Relaxed structures: RhNiAl2

Hydrostatic pressure was applied to RhNiAl2. The atoms and the lattice relaxed at each pressure.

RhNiAl2 (P4/mmm), at 1.5 GPa, relaxed in PBE (VASP):
{"group": "P4/mmm", "cell": {"a": 2.953, "c": 5.849}, "sites": [["Al", "2h", 0.5, 0.5, 0.2394], ["Ni", "1a", 0, 0, 0], ["Rh", "1b", 0, 0, 0.5]]}

RhNiAl2 (P4/mmm), at 3 GPa, relaxed in PBE (VASP):
{"group": "P4/mmm", "cell": {"a": 2.945, "c": 5.833}, "sites": [["Al", "2h", 0.5, 0.5, 0.2392], ["Ni", "1a", 0, 0, 0], ["Rh", "1b", 0, 0, 0.5]]}

RhNiAl2 (P4/mmm), at 4.5 GPa, relaxed in PBE (VASP):
{"group": "P4/mmm", "cell": {"a": 2.937, "c": 5.817}, "sites": [["Al", "2h", 0.5, 0.5, 0.239], ["Ni", "1a", 0, 0, 0], ["Rh", "1b", 0, 0, 0.5]]}

RhNiAl2 (P4/mmm), at 6 GPa, relaxed in PBE (VASP):
{"group": "P4/mmm", "cell": {"a": 2.93, "c": 5.802}, "sites": [["Al", "2h", 0.5, 0.5, 0.2389], ["Ni", "1a", 0, 0, 0], ["Rh", "1b", 0, 0, 0.5]]}
